Y3Pd3Si2Ge (P-62m)

Y3Pd3Si2Ge was built from Y3Ag3Si2Ge (P-62m) by replacing Ag by Pd.

r2SCAN: meta-GGA DFT (VASP), gave the structure
PBEsol: plane-wave DFT (VASP), relaxed for itself
PET-OMat-S: machine-learned potential, relaxed for itself

Computing times, on virtual CPUs of a shared Intel Xeon server
Method | k-points | One run
r2SCAN (VASP) | 5×5×7 | not given
r2SCAN (GPAW) | 5×5×7 | 2.8 min on 4 CPUs
PBEsol (VASP) | 5×5×7 | not given
LAK (VASP) | 5×5×7 | not given
MS-B86bl (VASP) | 5×5×7 | not given
PET-OMat-S | n/a | under 1 s on 1 CPU
PBEsol+DMFT (w2dynamics) | 8×6×6 | not given
One run is the wall time to compute the 9-atom cell from scratch, at fixed geometry with those k-points, plus any analysis of its bands, orbitals and charges, which differs between methods. DMFT's k-points and times are for primitive cells, which can have fewer atoms, and one run covers its bands and all the iterations of its loop.

The density of states is a broadened average over interpolated bands, and can be 20% or more from the value at the Fermi level itself.

data_Y3Pd3Si2Ge
_symmetry_space_group_name_H-M 'P-62m'
_symmetry_Int_Tables_number 189
_cell_length_a 6.838
_cell_length_b 6.838
_cell_length_c 4.184
_cell_angle_alpha 90
_cell_angle_beta 90
_cell_angle_gamma 120
loop_
_atom_site_label
_atom_site_fract_x
_atom_site_fract_y
_atom_site_fract_z
Si1 0.3333 0.6667 0.5
Ge1 0 0 0
Y1 0 0.4237 0
Pd1 0 0.7514 0.5

At 0 K, PET-OMat-S finds no imaginary vibration in a supercell of 72 atoms.

Property | Method and value
Formation energy (eV/atom) | r2SCAN gives −0.993, PBEsol gives −0.996, PET-OMat-S gives −0.952
Volume per atom (Å³) | r2SCAN gives 18.83, PBEsol gives 18.26, PET-OMat-S gives 19.04
Bulk modulus (GPa) | PET-OMat-S gives 103
Density of states within 0.4 eV of E_F (states/eV per atom) | r2SCAN gives 0.49, PBEsol gives 0.53

It has no band gap in r2SCAN, and the states at the Fermi level are mainly Pd d and Y d. Dynamical mean-field theory (PBEsol+DMFT in w2dynamics; U = 5.1 eV and J = 0.7 eV on Pd d) describes the paramagnet at 600 K. Such results depend on U and J. The paramagnet is a Fermi liquid. It has a mass enhancement of 1.0 and no large unscreened d moment.